Relaxed structures from a DFT study of Cr on C's site in C (Fd-3m); neutral

They can include metastable forms, forms that only their symmetry keeps from distorting, and reference structures, such as a clean host or a free molecule. Many lattices were held, and may come from another functional.

A supercell with the defect (63 C and 1 Cr atoms, net moment 2 μB), relaxed in r2SCAN:
64
Lattice="0 0 7.1222 0 -7.1222 0 7.1222 0 0" pbc="T T T"
Cr 0.445 -6.677 0.446
C 4.006 -6.677 0.445
C 2.253 -4.869 0.432
C 0.445 -3.116 0.445
C 4.006 -3.116 0.445
C 5.759 -1.363 0.432
C 5.759 -4.869 0.458
C 2.253 -1.363 0.458
C 3.12 -5.788 1.334
C 1.334 -4.002 1.334
C 4.877 -3.988 1.333
C 3.134 -2.245 1.333
C 6.678 -2.23 1.334
C 4.892 -0.444 1.334
C 6.542 -5.652 1.47
C 1.47 -0.58 1.47
C 4.001 -4.895 2.227
C 2.227 -3.121 2.227
C 5.785 -3.111 2.227
C 4.011 -1.337 2.227
C 2.253 -6.69 2.254
C 5.759 -6.664 2.254
C 0.432 -4.869 2.254
C 0.458 -1.363 2.254
C 1.334 -5.788 3.12
C 4.877 -5.79 3.135
C 3.114 -4.008 3.114
C 6.679 -3.988 3.135
C 1.332 -2.245 3.135
C 4.898 -2.224 3.114
C 3.134 -0.442 3.135
C 6.678 -0.444 3.12
C 0.445 -6.677 4.006
C 4.006 -6.677 4.006
C 2.227 -4.895 4.002
C 5.785 -4.895 4.011
C 0.445 -3.116 4.006
C 4.006 -3.116 4.006
C 2.227 -1.337 4.011
C 5.785 -1.337 4.002
C 3.134 -5.79 4.878
C 6.678 -5.788 4.892
C 1.332 -3.988 4.878
C 4.898 -4.008 4.898
C 3.114 -2.224 4.898
C 6.679 -2.244 4.878
C 1.334 -0.444 4.892
C 4.878 -0.442 4.878
C 2.253 -6.664 5.759
C 5.759 -6.69 5.759
C 0.458 -4.869 5.759
C 4.011 -4.895 5.785
C 2.227 -3.111 5.785
C 5.785 -3.121 5.785
C 0.432 -1.363 5.759
C 4.001 -1.337 5.785
C 1.47 -5.652 6.542
C 6.543 -0.579 6.543
C 4.892 -5.788 6.678
C 3.134 -3.988 6.68
C 6.678 -4.002 6.678
C 1.334 -2.23 6.678
C 4.878 -2.244 6.68
C 3.12 -0.444 6.678

A supercell with the defect (215 C and 1 Cr atoms, net moment 2 μB), relaxed in r2SCAN:
216
Lattice="0 0 10.6834 0 -10.6834 0 10.6834 0 0" pbc="T T T"
Cr 0.448 -10.242 0.442
C 4.011 -10.238 0.445
C 7.562 -10.238 0.445
C 5.787 -8.456 0.445
C 2.259 -8.424 0.432
C 0.445 -6.672 0.445
C 4.02 -6.663 0.443
C 7.554 -6.664 0.447
C 2.228 -4.897 0.445
C 5.787 -4.897 0.445
C 9.346 -4.897 0.445
C 0.445 -3.121 0.445
C 4.02 -3.13 0.447
C 7.554 -3.13 0.443
C 9.315 -1.368 0.432
C 5.787 -1.338 0.445
C 9.315 -8.425 0.459
C 2.259 -1.369 0.459
C 3.125 -9.349 1.335
C 6.674 -9.346 1.337
C 1.334 -7.558 1.335
C 4.899 -7.564 1.336
C 8.43 -7.54 1.336
C 3.119 -5.784 1.336
C 6.671 -5.781 1.336
C 10.236 -5.783 1.337
C 1.337 -4.01 1.337
C 4.903 -4.012 1.336
C 8.454 -4.009 1.336
C 3.144 -2.254 1.336
C 6.674 -2.229 1.336
C 10.239 -2.235 1.335
C 4.9 -0.447 1.337
C 8.448 -0.444 1.335
C 10.102 -9.212 1.471
C 1.474 -0.583 1.475
C 5.787 -10.238 2.228
C 4.009 -8.457 2.226
C 7.556 -8.452 2.231
C 2.226 -6.674 2.226
C 5.786 -6.675 2.228
C 9.342 -6.666 2.231
C 0.445 -4.897 2.228
C 4.009 -4.898 2.228
C 7.565 -4.895 2.228
C 2.232 -3.128 2.231
C 5.788 -3.119 2.228
C 9.347 -3.119 2.226
C 4.018 -1.341 2.231
C 7.565 -1.336 2.226
C 2.259 -10.251 2.259
C 9.315 -10.224 2.259
C 0.431 -8.425 2.259
C 0.458 -1.368 2.259
C 1.334 -9.348 3.126
C 4.899 -9.347 3.12
C 8.43 -9.347 3.144
C 3.116 -7.568 3.116
C 6.672 -7.564 3.12
C 10.237 -7.54 3.144
C 1.336 -5.784 3.12
C 4.896 -5.787 3.117
C 8.454 -5.782 3.12
C 3.119 -4.011 3.12
C 6.677 -4.006 3.117
C 10.238 -4.009 3.12
C 1.336 -2.254 3.144
C 4.901 -2.229 3.12
C 8.458 -2.225 3.116
C 3.144 -0.446 3.144
C 6.674 -0.445 3.12
C 10.239 -0.444 3.126
C 0.445 -10.238 4.011
C 4.02 -10.24 4.02
C 7.554 -10.236 4.02
C 2.226 -8.457 4.009
C 5.786 -8.456 4.009
C 9.342 -8.452 4.018
C 0.443 -6.664 4.02
C 4.006 -6.677 4.006
C 7.565 -6.675 4.008
C 2.228 -4.898 4.009
C 5.787 -4.897 4.007
C 9.346 -4.895 4.009
C 0.447 -3.13 4.02
C 4.008 -3.118 4.008
C 7.567 -3.116 4.006
C 2.232 -1.341 4.018
C 5.788 -1.338 4.009
C 9.347 -1.336 4.009
C 3.119 -9.347 4.9
C 6.671 -9.348 4.903
C 10.236 -9.346 4.9
C 1.336 -7.564 4.899
C 4.896 -7.566 4.896
C 8.454 -7.564 4.902
C 3.117 -5.787 4.896
C 6.676 -5.786 4.897
C 10.238 -5.781 4.903
C 1.336 -4.012 4.903
C 4.897 -4.007 4.898
C 8.456 -4.006 4.896
C 3.119 -2.229 4.902
C 6.677 -2.227 4.896
C 10.238 -2.229 4.9
C 1.337 -0.447 4.9
C 4.903 -0.445 4.903
C 8.454 -0.445 4.899
C 2.228 -10.238 5.787
C 5.787 -10.238 5.787
C 9.346 -10.238 5.787
C 0.445 -8.456 5.787
C 4.009 -8.456 5.785
C 7.565 -8.456 5.788
C 2.228 -6.675 5.785
C 5.787 -6.676 5.787
C 9.346 -6.675 5.788
C 0.445 -4.897 5.787
C 4.007 -4.897 5.787
C 7.567 -4.897 5.787
C 2.228 -3.119 5.788
C 5.787 -3.117 5.787
C 9.346 -3.119 5.785
C 0.445 -1.338 5.787
C 4.009 -1.338 5.788
C 7.565 -1.338 5.785
C 1.337 -9.346 6.674
C 4.903 -9.348 6.671
C 8.454 -9.347 6.674
C 3.119 -7.564 6.672
C 6.677 -7.566 6.677
C 10.238 -7.564 6.674
C 1.336 -5.781 6.671
C 4.897 -5.786 6.676
C 8.456 -5.787 6.677
C 3.117 -4.006 6.678
C 6.676 -4.007 6.676
C 10.238 -4.012 6.671
C 1.336 -2.229 6.674
C 4.896 -2.227 6.678
C 8.454 -2.229 6.672
C 3.119 -0.445 6.674
C 6.671 -0.445 6.671
C 10.236 -0.447 6.674
C 0.445 -10.238 7.562
C 4.02 -10.236 7.553
C 7.554 -10.24 7.553
C 2.232 -8.452 7.556
C 5.788 -8.456 7.565
C 9.347 -8.457 7.565
C 0.447 -6.663 7.554
C 4.008 -6.675 7.565
C 7.567 -6.677 7.567
C 2.228 -4.895 7.565
C 5.787 -4.897 7.566
C 9.346 -4.898 7.565
C 0.443 -3.13 7.553
C 4.006 -3.116 7.567
C 7.565 -3.118 7.565
C 2.226 -1.336 7.565
C 5.785 -1.338 7.565
C 9.342 -1.341 7.556
C 3.144 -9.347 8.43
C 10.239 -9.349 8.448
C 1.336 -7.539 8.43
C 10.238 -2.254 8.43
C 1.334 -0.444 8.448
C 8.429 -0.446 8.43
C 6.674 -9.347 8.454
C 4.901 -7.564 8.454
C 8.458 -7.568 8.458
C 3.119 -5.782 8.454
C 6.677 -5.787 8.457
C 10.238 -5.784 8.454
C 1.336 -4.009 8.454
C 4.896 -4.006 8.457
C 8.454 -4.011 8.454
C 3.116 -2.225 8.458
C 6.672 -2.229 8.454
C 4.899 -0.445 8.454
C 9.315 -10.251 9.315
C 2.259 -10.224 9.314
C 5.787 -10.238 9.346
C 4.018 -8.452 9.342
C 7.565 -8.457 9.347
C 0.458 -8.424 9.315
C 2.232 -6.666 9.342
C 5.788 -6.675 9.346
C 9.347 -6.674 9.347
C 0.445 -4.897 9.346
C 4.009 -4.895 9.346
C 7.565 -4.898 9.346
C 2.226 -3.119 9.347
C 5.785 -3.119 9.346
C 9.342 -3.128 9.342
C 0.431 -1.369 9.314
C 4.009 -1.336 9.347
C 7.556 -1.341 9.342
C 1.474 -9.208 10.1
C 10.098 -0.584 10.1
C 4.9 -9.346 10.237
C 8.448 -9.348 10.239
C 6.674 -7.564 10.238
C 10.239 -7.558 10.239
C 3.144 -7.539 10.237
C 1.337 -5.783 10.237
C 4.903 -5.781 10.238
C 8.454 -5.784 10.238
C 3.119 -4.009 10.238
C 6.671 -4.012 10.238
C 10.236 -4.01 10.237
C 8.429 -2.254 10.237
C 1.334 -2.235 10.239
C 4.899 -2.229 10.238
C 3.125 -0.444 10.239
C 6.673 -0.447 10.237

A supercell with the defect (63 C and 1 Cr atoms, net moment 2 μB), relaxed in HSE06 with r2SCAN's correction to the forces for the k-mesh:
64
Lattice="0 0 7.0868 0 -7.0868 0 7.0868 0 0" pbc="T T T"
Cr 0.445 -6.645 0.441
C 3.987 -6.645 0.442
C 2.244 -4.844 0.431
C 0.444 -3.101 0.442
C 3.987 -3.101 0.442
C 5.73 -1.358 0.431
C 5.73 -4.844 0.454
C 2.244 -1.358 0.454
C 3.104 -5.758 1.329
C 1.327 -3.981 1.329
C 4.853 -3.967 1.327
C 3.118 -2.233 1.327
C 6.644 -2.218 1.329
C 4.867 -0.441 1.329
C 6.508 -5.622 1.464
C 1.464 -0.578 1.465
C 2.244 -6.656 2.243
C 5.73 -6.633 2.242
C 3.983 -4.871 2.215
C 0.432 -4.844 2.243
C 2.217 -3.105 2.215
C 5.757 -3.097 2.215
C 0.455 -1.358 2.243
C 3.991 -1.331 2.215
C 1.327 -5.758 3.106
C 4.853 -5.76 3.12
C 3.098 -3.987 3.1
C 6.646 -3.967 3.12
C 1.326 -2.233 3.12
C 4.873 -2.212 3.1
C 3.118 -0.44 3.12
C 6.644 -0.441 3.106
C 0.444 -6.645 3.986
C 3.987 -6.644 3.986
C 2.217 -4.871 3.981
C 5.757 -4.871 3.99
C 0.443 -3.101 3.986
C 3.987 -3.101 3.985
C 2.217 -1.331 3.99
C 5.757 -1.331 3.981
C 3.118 -5.76 4.854
C 6.644 -5.758 4.869
C 1.326 -3.967 4.854
C 4.873 -3.987 4.874
C 3.098 -2.212 4.874
C 6.646 -2.233 4.854
C 1.327 -0.441 4.869
C 4.853 -0.44 4.854
C 5.73 -6.656 5.728
C 2.244 -6.633 5.728
C 0.455 -4.844 5.728
C 0.432 -1.358 5.728
C 3.991 -4.871 5.756
C 2.217 -3.097 5.756
C 5.757 -3.105 5.756
C 3.983 -1.331 5.756
C 1.464 -5.622 6.509
C 6.508 -0.577 6.51
C 4.867 -5.758 6.646
C 3.118 -3.967 6.647
C 6.644 -3.981 6.646
C 1.327 -2.218 6.646
C 4.853 -2.233 6.647
C 3.104 -0.441 6.646

A supercell with the defect (63 C and 1 Cr atoms, net moment 2 μB), relaxed in PBEsol with r2SCAN's correction to the forces for the k-mesh:
64
Lattice="0 0 7.1099 0 -7.1099 0 7.1099 0 0" pbc="T T T"
Cr 0.445 -6.666 0.444
C 4 -6.666 0.443
C 2.251 -4.861 0.433
C 0.445 -3.111 0.443
C 4 -3.111 0.444
C 5.75 -1.362 0.433
C 5.75 -4.861 0.454
C 2.25 -1.362 0.454
C 3.114 -5.777 1.333
C 1.332 -3.994 1.333
C 4.869 -3.98 1.332
C 3.128 -2.24 1.332
C 6.665 -2.225 1.333
C 4.883 -0.443 1.333
C 6.529 -5.641 1.469
C 1.468 -0.579 1.47
C 2.251 -6.676 2.249
C 5.75 -6.656 2.249
C 0.435 -4.861 2.249
C 3.996 -4.887 2.223
C 2.224 -3.115 2.223
C 5.776 -3.107 2.223
C 0.455 -1.362 2.249
C 4.004 -1.336 2.223
C 1.332 -5.777 3.116
C 4.869 -5.778 3.13
C 3.109 -4 3.11
C 6.667 -3.98 3.13
C 1.33 -2.24 3.13
C 4.889 -2.22 3.11
C 3.128 -0.441 3.13
C 6.666 -0.443 3.116
C 0.445 -6.666 3.999
C 4 -6.666 3.999
C 2.224 -4.887 3.994
C 5.776 -4.887 4.003
C 0.445 -3.111 3.999
C 4 -3.111 3.998
C 2.224 -1.336 4.003
C 5.776 -1.336 3.994
C 3.128 -5.778 4.87
C 6.665 -5.777 4.885
C 1.33 -3.98 4.87
C 4.889 -4 4.89
C 3.108 -2.22 4.89
C 6.667 -2.24 4.87
C 1.331 -0.443 4.885
C 4.869 -0.441 4.87
C 2.25 -6.656 5.748
C 5.75 -6.676 5.748
C 0.455 -4.861 5.748
C 0.435 -1.362 5.748
C 4.004 -4.887 5.774
C 2.224 -3.107 5.774
C 5.776 -3.115 5.774
C 3.996 -1.336 5.774
C 1.468 -5.64 6.531
C 6.529 -0.579 6.531
C 4.883 -5.777 6.667
C 3.128 -3.98 6.668
C 6.666 -3.994 6.667
C 1.331 -2.225 6.667
C 4.869 -2.24 6.668
C 3.114 -0.443 6.667
